Crystal record: MgCo3Cr8O16 (P-4m2)

The starting structure is that of MgFe3Cr8O16 (P-4m2), with Fe replaced by Co.

VASP relaxed the atoms and the lattice in PBE+U, with PBE PAW potentials (O, Mg, Cr_pv, Co), a 520 eV cutoff, Gaussian smearing of 0.05 eV, U = 3.7 eV on Cr d, U = 3.32 eV on Co d and 4×4×3 k-points along the computed cell's own vectors. r2SCAN was run once at that geometry, with no U, from the same starting spins. Its potential for Cr has the 3p shell in the core. The spins are collinear and spin–orbit coupling is left out, so no moment has an orbital part. An atom's moment is the part within a sphere round it, so the atoms' moments needn't add up to the cell's. In a test, such moments on V to Ni lay typically 0.2 to 0.4 μB from measured ordered moments. In a test, a search of spin orders like the one below ended with antiparallel spins for three in four known antiferromagnets, and with parallel ones for seven in eight ferromagnets.

Computing times, on virtual CPUs of a shared Intel Xeon server
Method | k-points | Work | Runs | Total CPU time
PBE+U (VASP) | 4×4×3 | 1 cell of 28 atoms, relaxed | 6 | 3.8 h
r2SCAN (VASP) | 4×4×3 | 1 cell of 28 atoms, fixed geometry | 1 | 78 min
A total includes any relaxation, mostly from another method's geometry, and further runs for band edges, spin states, other properties or references, whose cells and meshes can differ.

The PBE+U formation energy is against the pure elements, each relaxed by the same method but with no U on Cr or Co. It includes the fitted corrections of Wang et al. (2021) that the Materials Project uses: −0.687 eV for each O, −1.999 eV for each Cr and −1.638 eV for each Co. In a test on known compounds, such values lay typically 0.05 eV per atom from measured enthalpies, and over 0.18 in one case of ten. It doesn't show whether the crystal is stable against other compounds.

The crystal is tetragonal, P-4m2 (No. 115), with a = 5.990 Å, c = 8.472 Å. These and the sites are of the conventional cell, and the computed one has 28 atoms.

Element | Site | Position | Spin moment in PBE+U (μB) | Spin moment in r2SCAN (μB)
O | 4j | 0.2725, 0, 0.1360 | −0.07 | −0.06
O | 4k | 1/2, 0.2279, 0.3637 | −0.03 | 0.00
O | 4k | 0.2728, 1/2, 0.1139 | −0.07 | −0.06
O | 4j | 0, 0.2278, 0.3864 | −0.07 | −0.06
Mg | 1c | 1/2, 1/2, 1/2 | 0.01 | 0.01
Cr | 4j | 0.2502, 0, 0.3746 | 2.95 | 2.89
Cr | 4k | 1/2, 0.2497, 0.1249 | 2.94 | 2.88
Co | 1a | 0, 0, 0 | −2.67 | −2.59
Co | 2g | 0, 1/2, 0.2495 | −2.67 | −2.59

Net spin moment of the 28-atom cell: PBE+U gives 15.00 μB, r2SCAN gives 15.01 μB
Formation energy: PBE+U gives −2.259 eV/atom
Volume: PBE+U gives 10.86 Å³ per atom

In PBE+U the state given has antiparallel spins that don't cancel, and a gap at the computed k-points. Its spins started with sizes of 4 μB on Cr and 4 μB on Co. The crystal was first relaxed from a start with parallel spins, and two other patterns of signs were then tried at that geometry. The lower lay 29 meV per atom of Co or Cr below the first state, so it was relaxed in its turn and is the one given. The first had parallel spins, with a net moment of 33.00 μB for this cell. An order that wasn't tried may lie lower. The relaxation kept the symmetry of the atoms and their starting spins. Any distortions of under 0.02 Å were then averaged out.